Relaxed structures: Pt3NiAl4

One point defect at a time was put into Pt3NiAl4: Ni vacancy; Pt vacancy (8-fold site); Pt vacancy (14-fold site). The perfect cell has 32 atoms. Its lattice was held, and the atoms relaxed.

Pt3NiAl4 (P4/mmm), relaxed in r2SCAN:
{"group": "P4/mmm", "cell": {"a": 5.939, "c": 3.124}, "sites": [["Al", "4j", 0.24, 0.24, 0], ["Ni", "1b", 0, 0, 0.5], ["Pt", "1d", 0.5, 0.5, 0.5], ["Pt", "2e", 0, 0.5, 0.5]]}

Pt3NiAl4 (P4/mmm), relaxed in PBEsol:
{"group": "P4/mmm", "cell": {"a": 5.923, "c": 3.125}, "sites": [["Al", "4j", 0.2401, 0.2401, 0], ["Ni", "1b", 0, 0, 0.5], ["Pt", "1d", 0.5, 0.5, 0.5], ["Pt", "2e", 0, 0.5, 0.5]]}

Pt3NiAl4 (P4/mmm), relaxed in r2SCAN+rVV10:
{"group": "P4/mmm", "cell": {"a": 5.922, "c": 3.123}, "sites": [["Al", "4j", 0.24, 0.24, 0], ["Ni", "1b", 0, 0, 0.5], ["Pt", "1d", 0.5, 0.5, 0.5], ["Pt", "2e", 0, 0.5, 0.5]]}

A neutral Ni vacancy in Pt3NiAl4 (P4/mmm), 32-atom cell, relaxed in r2SCAN:
{"group": "I4/mmm", "cell": {"a": 8.399, "c": 12.496}, "sites": [["Al", "16n", 0, 0.238, 0.1225], ["Al", "16n", 0, 0.2402, 0.3736], ["Ni", "2b", 0, 0, 0.5], ["Ni", "4e", 0, 0, 0.2439], ["Pt", "4c", 0, 0.5, 0], ["Pt", "4d", 0, 0.5, 0.25], ["Pt", "8f", 0.25, 0.25, 0.25], ["Pt", "8h", 0.2479, 0.2479, 0.5]]}

A neutral Ni vacancy in Pt3NiAl4 (P4/mmm), 32-atom cell, relaxed in PBEsol:
{"group": "I4/mmm", "cell": {"a": 8.377, "c": 12.501}, "sites": [["Al", "16n", 0, 0.2377, 0.1222], ["Al", "16n", 0, 0.2403, 0.3735], ["Ni", "2b", 0, 0, 0.5], ["Ni", "4e", 0, 0, 0.244], ["Pt", "4c", 0, 0.5, 0], ["Pt", "4d", 0, 0.5, 0.25], ["Pt", "8f", 0.25, 0.25, 0.25], ["Pt", "8h", 0.2473, 0.2473, 0.5]]}

A neutral Ni vacancy in Pt3NiAl4 (P4/mmm), 32-atom cell, relaxed in r2SCAN+rVV10:
{"group": "I4/mmm", "cell": {"a": 8.376, "c": 12.49}, "sites": [["Al", "16n", 0, 0.2377, 0.1223], ["Al", "16n", 0, 0.2402, 0.3735], ["Ni", "2b", 0, 0, 0.5], ["Ni", "4e", 0, 0, 0.2439], ["Pt", "4c", 0, 0.5, 0], ["Pt", "4d", 0, 0.5, 0.25], ["Pt", "8f", 0.25, 0.25, 0.25], ["Pt", "8h", 0.2476, 0.2476, 0.5]]}

A neutral Pt vacancy (8-fold site) in Pt3NiAl4 (P4/mmm), 32-atom cell, relaxed in r2SCAN:
{"group": "Fmmm", "cell": {"a": 11.878, "b": 11.878, "c": 12.496}, "sites": [["Al", "32p", 0.1273, 0.1177, 0.1187], ["Al", "32p", 0.1294, 0.1201, 0.3725], ["Ni", "8d", 0.25, 0, 0.25], ["Ni", "8g", 0.245, 0, 0.5], ["Pt", "4b", 0, 0, 0.5], ["Pt", "8c", 0, 0.25, 0.25], ["Pt", "8e", 0.25, 0.25, 0], ["Pt", "8f", 0.25, 0.25, 0.25], ["Pt", "8h", 0, 0.2488, 0.5], ["Pt", "8i", 0, 0, 0.2387]]}

A neutral Pt vacancy (8-fold site) in Pt3NiAl4 (P4/mmm), 32-atom cell, relaxed in PBEsol:
{"group": "Fmmm", "cell": {"a": 11.847, "b": 11.847, "c": 12.501}, "sites": [["Al", "32p", 0.1269, 0.1176, 0.1184], ["Al", "32p", 0.1295, 0.1202, 0.3724], ["Ni", "8d", 0.25, 0, 0.25], ["Ni", "8g", 0.2449, 0, 0.5], ["Pt", "4b", 0, 0, 0.5], ["Pt", "8c", 0, 0.25, 0.25], ["Pt", "8e", 0.25, 0.25, 0], ["Pt", "8f", 0.25, 0.25, 0.25], ["Pt", "8h", 0, 0.2476, 0.5], ["Pt", "8i", 0, 0, 0.2397]]}

A neutral Pt vacancy (8-fold site) in Pt3NiAl4 (P4/mmm), 32-atom cell, relaxed in r2SCAN+rVV10:
{"group": "Fmmm", "cell": {"a": 11.845, "b": 11.845, "c": 12.49}, "sites": [["Al", "32p", 0.1272, 0.1176, 0.1185], ["Al", "32p", 0.1294, 0.1201, 0.3724], ["Ni", "8d", 0.25, 0, 0.25], ["Ni", "8g", 0.2448, 0, 0.5], ["Pt", "4b", 0, 0, 0.5], ["Pt", "8c", 0, 0.25, 0.25], ["Pt", "8e", 0.25, 0.25, 0], ["Pt", "8f", 0.25, 0.25, 0.25], ["Pt", "8h", 0, 0.2485, 0.5], ["Pt", "8i", 0, 0, 0.2392]]}

A neutral Pt vacancy (14-fold site) in Pt3NiAl4 (P4/mmm), 32-atom cell, relaxed in r2SCAN:
{"group": "I4/mmm", "cell": {"a": 8.399, "c": 12.496}, "sites": [["Al", "16n", 0, 0.2541, 0.3802], ["Al", "16n", 0, 0.2604, 0.1269], ["Ni", "4c", 0, 0.5, 0], ["Ni", "4d", 0, 0.5, 0.25], ["Pt", "2a", 0, 0, 0], ["Pt", "4e", 0, 0, 0.2639], ["Pt", "8f", 0.25, 0.25, 0.25], ["Pt", "8h", 0.2463, 0.2463, 0]]}

A neutral Pt vacancy (14-fold site) in Pt3NiAl4 (P4/mmm), 32-atom cell, relaxed in PBEsol:
{"group": "I4/mmm", "cell": {"a": 8.377, "c": 12.501}, "sites": [["Al", "16n", 0, 0.2535, 0.3806], ["Al", "16n", 0, 0.2605, 0.1272], ["Ni", "4c", 0, 0.5, 0], ["Ni", "4d", 0, 0.5, 0.25], ["Pt", "2a", 0, 0, 0], ["Pt", "4e", 0, 0, 0.2627], ["Pt", "8f", 0.25, 0.25, 0.25], ["Pt", "8h", 0.2456, 0.2456, 0]]}

A neutral Pt vacancy (14-fold site) in Pt3NiAl4 (P4/mmm), 32-atom cell, relaxed in r2SCAN+rVV10:
{"group": "I4/mmm", "cell": {"a": 8.376, "c": 12.49}, "sites": [["Al", "16n", 0, 0.2538, 0.3804], ["Al", "16n", 0, 0.2605, 0.1269], ["Ni", "4c", 0, 0.5, 0], ["Ni", "4d", 0, 0.5, 0.25], ["Pt", "2a", 0, 0, 0], ["Pt", "4e", 0, 0, 0.2628], ["Pt", "8f", 0.25, 0.25, 0.25], ["Pt", "8h", 0.2462, 0.2462, 0]]}
